Relaxed structures: NiAl3

In NiAl3, every Al atom was replaced by Ti or Cu. Each began in the structure of NiAl3, and the atoms and the lattice relaxed within its symmetry.

NiAl3 (R-3m), relaxed in PBEsol (VASP):
{"group": "R-3m", "cell": {"a": 2.817, "c": 24.817}, "sites": [["Al", "3a", 0, 0, 0], ["Al", "6c", 0, 0, 0.2401], ["Ni", "3b", 0, 0, 0.5]]}

NiAl3 (R-3m), relaxed in LDA (CP2K):
{"group": "R-3m", "cell": {"a": 2.779, "c": 24.43}, "sites": [["Al", "3a", 0, 0, 0], ["Al", "6c", 0, 0, 0.2403], ["Ni", "3b", 0, 0, 0.5]]}

NiTi3 (R-3m), relaxed in PBEsol (VASP):
{"group": "R-3m", "cell": {"a": 2.837, "c": 25.675}, "sites": [["Ni", "3b", 0, 0, 0.5], ["Ti", "3a", 0, 0, 0], ["Ti", "6c", 0, 0, 0.2435]]}

NiCu3 (R-3m), relaxed in PBEsol (VASP):
{"group": "R-3m", "cell": {"a": 2.495, "c": 24.582}, "sites": [["Cu", "3a", 0, 0, 0], ["Cu", "6c", 0, 0, 0.2489], ["Ni", "3b", 0, 0, 0.5]]}

NiTi3 (R-3m), held on the lattice of NiAl3, relaxed in PBEsol (VASP):
{"group": "R-3m", "cell": {"a": 2.817, "c": 24.816}, "sites": [["Ni", "3b", 0, 0, 0.5], ["Ti", "3a", 0, 0, 0], ["Ti", "6c", 0, 0, 0.2438]]}
